Crystal record: BaSr3Ni4Si4 (I4mm)

BaSr3Ni4Si4 was modelled from BaNiSi (P4/nmm) by replacing 75% of the Ba by Sr in an ordered pattern.

The DFT code relaxed the cell in r2SCAN, with the DFT code's soft PAW datasets, plane waves to 500 eV, Gaussian smearing of 0.1 eV. A copy was also relaxed with PBEsol and the machine-learned potential MACE-MPA-0.

Computing times, on virtual CPUs of a shared AMD EPYC server
Method | k-points | One run
r2SCAN | 6×6×6 | 1.9 min on 1 CPU
PBEsol | 6×6×6 | 73 s on 1 CPU
MACE-MPA-0 | n/a | under 1 s on 1 CPU
PBEsol+DMFT (w2dynamics) | 6×6×6 | not given
One run is the wall time to compute the 12-atom cell from scratch, at fixed geometry with those k-points, plus any analysis of its bands, orbitals and charges, which differs between methods. DMFT's k-points and times are for primitive cells, which can have fewer atoms, and one run covers its bands and all the iterations of its loop.

The properties listed below are for a state with no moment on Ni. The density of states is a broadened average over interpolated bands, and can be 20% or more from the value at the Fermi level itself.

data_BaSr3Ni4Si4
_symmetry_space_group_name_H-M 'I4mm'
_symmetry_Int_Tables_number 107
_cell_length_a 5.69
_cell_length_b 5.69
_cell_length_c 18.137
_cell_angle_alpha 90
_cell_angle_beta 90
_cell_angle_gamma 90
loop_
_atom_site_label
_atom_site_fract_x
_atom_site_fract_y
_atom_site_fract_z
Si1 0 0.5 0.1924
Si2 0 0 0.3071
Si3 0 0 0.8127
Ni1 0.2522 0.2522 0.2512
Sr1 0 0.5 0.3939
Sr2 0 0 0.6076
Ba1 0 0 0.0956

At 0 K, r2SCAN finds no imaginary vibration at the zone centre.

Formation energy (eV/atom): r2SCAN gives −0.520, PBEsol gives −0.535, MACE-MPA-0 gives −0.469
Volume per atom (Å³): r2SCAN gives 24.47, PBEsol gives 23.24, MACE-MPA-0 gives 23.58
Bulk modulus (GPa): PBEsol gives 28, MACE-MPA-0 gives 38
Density of states within 0.4 eV of E_F (states/eV per atom): r2SCAN gives 0.65, PBEsol gives 0.69
Shear modulus (GPa): PBEsol gives 20, MACE-MPA-0 gives 22
Debye temperature from elasticity (K): PBEsol gives 245, MACE-MPA-0 gives 256

It has no band gap in r2SCAN, and the states at the Fermi level are mainly Ni d and Si p. Dynamical mean-field theory (PBEsol+DMFT in w2dynamics; U = 8.5 eV and J = 0.93 eV on Ni d) describes the paramagnet at 600 K. Such results depend on U and J. The paramagnet is a Fermi liquid. It has a mass enhancement of 1.1 and no large unscreened d moment.